Relaxed structures: Mn2CuAl

Shear strain was applied to Mn2CuAl between [010] and [100]. The strain is the decrease of the right angle between them, in hundredths of a radian. Indices refer to the conventional cell of the ordered crystal (Pmmm). On the tetragonal axes of the simpler crystal in which Al and Cu aren't told apart, [010] is of the type <001> and [100] is of the type <100>. Only the atoms relaxed in the strained cells.

Mn2CuAl (Pmmm), +0.75% shear strain between [010] and [100], spin-polarized, relaxed in PBEsol (Quantum ESPRESSO):
{"group": "P2/m", "cell": {"a": 2.679, "b": 5.215, "c": 3.547, "beta": 90.43}, "sites": [["Al", "1b", 0, 0.5, 0], ["Cu", "1a", 0, 0, 0], ["Mn", "2l", 0.5, 0.2447, 0.5]]}

Mn2CuAl (Pmmm), +1.5% shear strain between [010] and [100], spin-polarized, relaxed in PBEsol (Quantum ESPRESSO):
{"group": "P2/m", "cell": {"a": 2.679, "b": 5.215, "c": 3.547, "beta": 90.86}, "sites": [["Al", "1b", 0, 0.5, 0], ["Cu", "1a", 0, 0, 0], ["Mn", "2l", 0.5, 0.2447, 0.5]]}

Mn2CuAl (Pmmm), +2.25% shear strain between [010] and [100], spin-polarized, relaxed in PBEsol (Quantum ESPRESSO):
{"group": "P2/m", "cell": {"a": 2.679, "b": 5.215, "c": 3.547, "beta": 91.29}, "sites": [["Al", "1b", 0, 0.5, 0], ["Cu", "1a", 0, 0, 0], ["Mn", "2l", 0.5, 0.2447, 0.5]]}
